Crystal record: NbRuCoAg (Pmmm)

The starting structure is that of NbRu3 (Pm-3m), with 1/3 of the Ru replaced by Co and 1/3 of the Ru replaced by Ag in one ordered arrangement.

How was it computed?
GPAW relaxed the cell in PBEsol, with GPAW's PBE PAW data sets, plane waves to 650 eV, Gaussian smearing of 0.1 eV. A copy was also relaxed with the machine-learned potential MACE-MPA-0.

Computing times, on virtual CPUs of a shared Intel Xeon server
Method | k-points | One run
PBEsol (GPAW) | 10×10×11 | 1.9 min on 8 CPUs
MACE-MPA-0 | n/a | under 1 s on 1 CPU
One run is the wall time to compute the 4-atom cell from scratch, at fixed geometry with those k-points, plus any analysis of its bands, orbitals and charges, which differs between methods.

The Fermi velocity is from interpolated bands, which at times puts it 10 to 20% too low. The density of states is a broadened average over interpolated bands, and can be 20% or more from the value at the Fermi level itself. Bulk NbRuCoAg was computed with parallel spins. At its relaxed geometry under PBEsol, the lower of two antiparallel starts ends within 15 meV per magnetic atom, so the true order is left open.

Where are the atoms?
The crystal is orthorhombic (Pmmm). Its primitive cell in extended XYZ format, in Å:
4
Lattice="4.0593 0 0 0 3.8807 0 0 0 3.5785" pbc="T T T"
Co 2.03 0 1.789
Nb 0 0 0
Ru 0 1.94 1.789
Ag 2.03 1.94 0

What does the calculation predict?
Property | PBEsol | MACE-MPA-0
Formation energy (eV/atom) | 0.087 | 0.156
Spin moment per atom (μB) | 0.19 | n/a
Volume per atom (Å³) | 14.09 | 14.81
Bulk modulus (GPa) | n/a | 196
Density of states at E_F (states/eV per atom) | 0.66 | n/a
Mean Fermi velocity (10⁵ m/s) | 2.8 | n/a

It has no band gap in PBEsol, and the states at the Fermi level are mainly Co d and Ru d.

What is known of its stability?
At 0 K, MACE-MPA-0 finds no imaginary vibration in a supercell of 64 atoms. In PBEsol it is unstable against its elements.